Relaxed structures: Sc4Pt2PdNi

Hydrostatic pressure was applied to Sc4Pt2PdNi. The atoms and the lattice relaxed at each pressure.

Sc4Pt2PdNi (R-3m), at 4 GPa, relaxed in r2SCAN (VASP):
{"group": "R-3m", "cell": {"a": 4.567, "c": 22.372}, "sites": [["Ni", "3b", 0, 0, 0.5], ["Pd", "3a", 0, 0, 0], ["Pt", "6c", 0, 0, 0.2499], ["Sc", "6c", 0, 0, 0.1271], ["Sc", "6c", 0, 0, 0.3774]]}

Sc4Pt2PdNi (R-3m), at 4 GPa, relaxed in PBEsol (Quantum ESPRESSO):
{"group": "R-3m", "cell": {"a": 4.523, "c": 22.153}, "sites": [["Ni", "3b", 0, 0, 0.5], ["Pd", "3a", 0, 0, 0], ["Pt", "6c", 0, 0, 0.2502], ["Sc", "6c", 0, 0, 0.1272], ["Sc", "6c", 0, 0, 0.3774]]}

Sc4Pt2PdNi (R-3m), at 8 GPa, relaxed in r2SCAN (VASP):
{"group": "R-3m", "cell": {"a": 4.53, "c": 22.185}, "sites": [["Ni", "3b", 0, 0, 0.5], ["Pd", "3a", 0, 0, 0], ["Pt", "6c", 0, 0, 0.25], ["Sc", "6c", 0, 0, 0.1272], ["Sc", "6c", 0, 0, 0.3774]]}

Sc4Pt2PdNi (R-3m), at 8 GPa, relaxed in PBEsol (Quantum ESPRESSO):
{"group": "R-3m", "cell": {"a": 4.487, "c": 21.971}, "sites": [["Ni", "3b", 0, 0, 0.5], ["Pd", "3a", 0, 0, 0], ["Pt", "6c", 0, 0, 0.2503], ["Sc", "6c", 0, 0, 0.1273], ["Sc", "6c", 0, 0, 0.3775]]}

Sc4Pt2PdNi (R-3m), at 12 GPa, relaxed in r2SCAN (VASP):
{"group": "R-3m", "cell": {"a": 4.496, "c": 22.016}, "sites": [["Ni", "3b", 0, 0, 0.5], ["Pd", "3a", 0, 0, 0], ["Pt", "6c", 0, 0, 0.2501], ["Sc", "6c", 0, 0, 0.1273], ["Sc", "6c", 0, 0, 0.3775]]}

Sc4Pt2PdNi (R-3m), at 12 GPa, relaxed in PBEsol (Quantum ESPRESSO):
{"group": "R-3m", "cell": {"a": 4.453, "c": 21.806}, "sites": [["Ni", "3b", 0, 0, 0.5], ["Pd", "3a", 0, 0, 0], ["Pt", "6c", 0, 0, 0.2504], ["Sc", "6c", 0, 0, 0.1273], ["Sc", "6c", 0, 0, 0.3776]]}
